Relaxed structures: Hf5N5O2

In Hf5N5O2, a fraction x of the O atoms was replaced by S. Every composition used one cell of 12 atoms with 2 of these sites, and the atoms and the lattice relaxed.

Hf5N5SO (Cm), relaxed in PBE (VASP):
{"group": "Cm", "cell": {"a": 10.568, "b": 3.068, "c": 10.297, "beta": 109.21}, "sites": [["Hf", "2a", 0.1176, 0, 0.448], ["Hf", "2a", 0.2101, 0.5, 0.7694], ["Hf", "2a", 0.2541, 0, 0.2196], ["Hf", "2a", 0.3992, 0.5, 0.5822], ["Hf", "2a", 0.4984, 0.5, 0.9702], ["N", "2a", 0.0216, 0.5, 0.5315], ["N", "2a", 0.1383, 0.5, 0.0791], ["N", "2a", 0.2353, 0.5, 0.3771], ["N", "2a", 0.2777, 0, 0.6366], ["N", "2a", 0.3458, 0, 0.8948], ["O", "2a", 0.06, 0, 0.7857], ["S", "2a", 0.4417, 0.5, 0.2057]]}

Hf5N5S2 (C2/m), relaxed in PBE (VASP):
{"group": "C2/m", "cell": {"a": 10.916, "b": 3.091, "c": 10.941, "beta": 110.11}, "sites": [["Hf", "2a", 0, 0, 0], ["Hf", "4i", 0.1106, 0, 0.4451], ["Hf", "4i", 0.2485, 0.5, 0.7664], ["N", "2d", 0, 0.5, 0.5], ["N", "4i", 0.1348, 0.5, 0.1044], ["N", "4i", 0.223, 0.5, 0.3764], ["S", "4i", 0.0699, 0, 0.7899]]}
